Relaxed structures: KAlMo2O8

Hydrostatic pressure was applied to KAlMo2O8. The atoms and the lattice relaxed at each pressure.

KAlMo2O8 (P-3m1), relaxed in PBEsol (VASP):
{"group": "P-3m1", "cell": {"a": 5.559, "c": 7.043}, "sites": [["Al", "1a", 0, 0, 0], ["K", "1b", 0, 0, 0.5], ["Mo", "2d", "1/3", "2/3", 0.7625], ["O", "2d", "1/3", "2/3", 0.5174], ["O", "6i", 0.1578, 0.3156, 0.8412]]}

KAlMo2O8 (P-3m1), relaxed in optB88-vdW (SIESTA):
{"group": "P-3m1", "cell": {"a": 5.608, "c": 6.929}, "sites": [["Al", "1a", 0, 0, 0], ["K", "1b", 0, 0, 0.5], ["Mo", "2d", "1/3", "2/3", 0.7548], ["O", "2d", "1/3", "2/3", 0.5018], ["O", "6i", 0.1579, 0.3158, 0.8368]]}

KAlMo2O8 (P-3m1), at 1.5 GPa, relaxed in PBEsol (VASP):
{"group": "P-3m1", "cell": {"a": 5.53, "c": 6.832}, "sites": [["Al", "1a", 0, 0, 0], ["K", "1b", 0, 0, 0.5], ["Mo", "2d", "1/3", "2/3", 0.7542], ["O", "2d", "1/3", "2/3", 0.5013], ["O", "6i", 0.1577, 0.3153, 0.8368]]}

KAlMo2O8 (P-3m1), at 1.5 GPa, relaxed in optB88-vdW (SIESTA):
{"group": "P-3m1", "cell": {"a": 5.579, "c": 6.78}, "sites": [["Al", "1a", 0, 0, 0], ["K", "1b", 0, 0, 0.5], ["Mo", "2d", "1/3", "2/3", 0.7486], ["O", "2d", "1/3", "2/3", 0.4899], ["O", "6i", 0.1578, 0.3155, 0.8338]]}

KAlMo2O8 (P-3m1), at 3 GPa, relaxed in PBEsol (VASP):
{"group": "P-3m1", "cell": {"a": 5.503, "c": 6.691}, "sites": [["Al", "1a", 0, 0, 0], ["K", "1b", 0, 0, 0.5], ["Mo", "2d", "1/3", "2/3", 0.7482], ["O", "2d", "1/3", "2/3", 0.4897], ["O", "6i", 0.1576, 0.3151, 0.8339]]}

KAlMo2O8 (P-3m1), at 3 GPa, relaxed in optB88-vdW (SIESTA):
{"group": "P-3m1", "cell": {"a": 5.552, "c": 6.664}, "sites": [["Al", "1a", 0, 0, 0], ["K", "1b", 0, 0, 0.5], ["Mo", "2d", "1/3", "2/3", 0.7436], ["O", "2d", "1/3", "2/3", 0.4802], ["O", "6i", 0.1577, 0.3153, 0.8316]]}

KAlMo2O8 (P-3m1), at 4.5 GPa, relaxed in PBEsol (VASP):
{"group": "P-3m1", "cell": {"a": 5.479, "c": 6.583}, "sites": [["Al", "1a", 0, 0, 0], ["K", "1b", 0, 0, 0.5], ["Mo", "2d", "1/3", "2/3", 0.7434], ["O", "2d", "1/3", "2/3", 0.4804], ["O", "6i", 0.1575, 0.315, 0.8318]]}

KAlMo2O8 (P-3m1), at 4.5 GPa, relaxed in optB88-vdW (SIESTA):
{"group": "P-3m1", "cell": {"a": 5.527, "c": 6.576}, "sites": [["Al", "1a", 0, 0, 0], ["K", "1b", 0, 0, 0.5], ["Mo", "2d", "1/3", "2/3", 0.7396], ["O", "2d", "1/3", "2/3", 0.4725], ["O", "6i", 0.1576, 0.3152, 0.8299]]}

KAlMo2O8 (P-3m1), at 6 GPa, relaxed in PBEsol (VASP):
{"group": "P-3m1", "cell": {"a": 5.456, "c": 6.498}, "sites": [["Al", "1a", 0, 0, 0], ["K", "1b", 0, 0, 0.5], ["Mo", "2d", "1/3", "2/3", 0.7395], ["O", "2d", "1/3", "2/3", 0.4728], ["O", "6i", 0.1575, 0.3149, 0.8302]]}

KAlMo2O8 (P-3m1), at 6 GPa, relaxed in optB88-vdW (SIESTA):
{"group": "P-3m1", "cell": {"a": 5.505, "c": 6.497}, "sites": [["Al", "1a", 0, 0, 0], ["K", "1b", 0, 0, 0.5], ["Mo", "2d", "1/3", "2/3", 0.736], ["O", "2d", "1/3", "2/3", 0.4655], ["O", "6i", 0.1576, 0.3151, 0.8286]]}
